Cubic MgWO4 from first principles

This crystal was built from ZnTeO4 (F-43m; itself made from ZnSO4 by substitution) by replacing Te by W, then replacing Zn by Mg.

How was it computed?
The geometry is from PBEsol (VASP, 520 eV cutoff) under symmetry constraints. Single-point runs followed with G0W0@PBE (ABINIT). Values from the machine-learned potential PET-OMat-S and r2SCAN (VASP) follow a separate relaxation.

Computing times, on virtual CPUs of a shared server
Method | k-points | One run
PBEsol (VASP) | 6×6×6 | not given
r2SCAN (VASP) | 6×6×6 | not given
PBE0 (VASP) | 3×3×3 | not given
G0W0@PBE (ABINIT) | 3×3×3 | 30 min on 8 CPUs
PET-OMat-S | n/a | under 1 s on 1 CPU
One run is the wall time to compute the 6-atom cell from scratch, at fixed geometry with those k-points, plus any analysis of its bands, orbitals and charges, which differs between methods.

The G0W0@PBE gap is rough, as its k-mesh is coarse. Spin-orbit coupling is left out of the properties listed below, though the crystal holds W.

Where are the atoms?
Cubic, F-43m (No. 216), with a = 8.586 Å
O 16e (0.130, 0.130, 0.130)
Mg 4a (0, 0, 0)
W 4c (1/4, 1/4, 1/4)

Mg has 4 O at 1.94 Å; W has 4 O at 1.78 Å.

What is known of its stability?
At 0 K, PBEsol finds no imaginary vibration at the zone centre.

What does the calculation predict?
Band gap (eV): PBEsol gives 5.05, G0W0@PBE gives 7.42, r2SCAN gives 5.50
Formation energy (eV/atom): PBEsol gives −2.410, r2SCAN gives −2.538
Volume per atom (Å³): PBEsol gives 26.38, PET-OMat-S gives 27.31, r2SCAN gives 26.12
Mean static permittivity: PBEsol gives 3.0
Bulk modulus (GPa): PBEsol gives 58, PET-OMat-S gives 54
Harmonic-mean electron mass (m_e): PBEsol gives 2.304, r2SCAN gives 2.401
Mean electronic permittivity: PBEsol gives 2.02
Shear modulus (GPa): PBEsol gives 11, PET-OMat-S gives 11

In PBEsol the gap is indirect; the valence edge is mainly O p; the conduction edge is mainly W d.

What has been measured?
A sample of this composition has been made, with a cell that fits P2/c (Ruiz-Fuertes et al., 2010).